Relaxed structures: GeIn2Te4

In GeIn2Te4, every In atom was replaced by Sc or Bi. Each began in the structure of GeIn2Te4, and the atoms and the lattice relaxed within its symmetry.

GeIn2Te4 (I-4), unstable to distortion according to a learned potential, relaxed in PBEsol (VASP):
{"group": "I-4", "cell": {"a": 6.275, "c": 12.456}, "sites": [["Ge", "2b", 0, 0, 0.5], ["In", "2a", 0, 0, 0], ["In", "2d", 0, 0.5, 0.75], ["Te", "8g", 0.2148, 0.2744, 0.1426]]}

GeIn2Te4 (I-4), unstable to distortion according to a learned potential, relaxed in r2SCAN (VASP):
{"group": "I-4", "cell": {"a": 6.49, "c": 12.425}, "sites": [["Ge", "2b", 0, 0, 0.5], ["In", "2a", 0, 0, 0], ["In", "2d", 0, 0.5, 0.75], ["Te", "8g", 0.225, 0.2609, 0.1383]]}

GeSc2Te4 (I-4), relaxed in r2SCAN (VASP):
{"group": "I-4", "cell": {"a": 6.405, "c": 12.795}, "sites": [["Ge", "2b", 0, 0, 0.5], ["Sc", "2a", 0, 0, 0], ["Sc", "2d", 0, 0.5, 0.75], ["Te", "8g", 0.2357, 0.2576, 0.1321]]}

GeSc2Te4 (I-4), held on the lattice of GeIn2Te4, relaxed in HSE06 (VASP):
{"group": "I-4", "cell": {"a": 6.512, "c": 12.406}, "sites": [["Ge", "2b", 0, 0, 0.5], ["Sc", "2a", 0, 0, 0], ["Sc", "2d", 0, 0.5, 0.75], ["Te", "8g", 0.2362, 0.2547, 0.1329]]}

GeSc2Te4 (I-4), held on the lattice of GeIn2Te4, relaxed in PBEsol (VASP):
{"group": "I-4", "cell": {"a": 6.274, "c": 12.458}, "sites": [["Ge", "2b", 0, 0, 0.5], ["Sc", "2a", 0, 0, 0], ["Sc", "2d", 0, 0.5, 0.75], ["Te", "8g", 0.2279, 0.2675, 0.1361]]}

GeSc2Te4 (I-4), held on the lattice of GeIn2Te4, relaxed in r2SCAN (VASP):
{"group": "I-4", "cell": {"a": 6.492, "c": 12.426}, "sites": [["Ge", "2b", 0, 0, 0.5], ["Sc", "2a", 0, 0, 0], ["Sc", "2d", 0, 0.5, 0.75], ["Te", "8g", 0.2361, 0.2573, 0.1328]]}
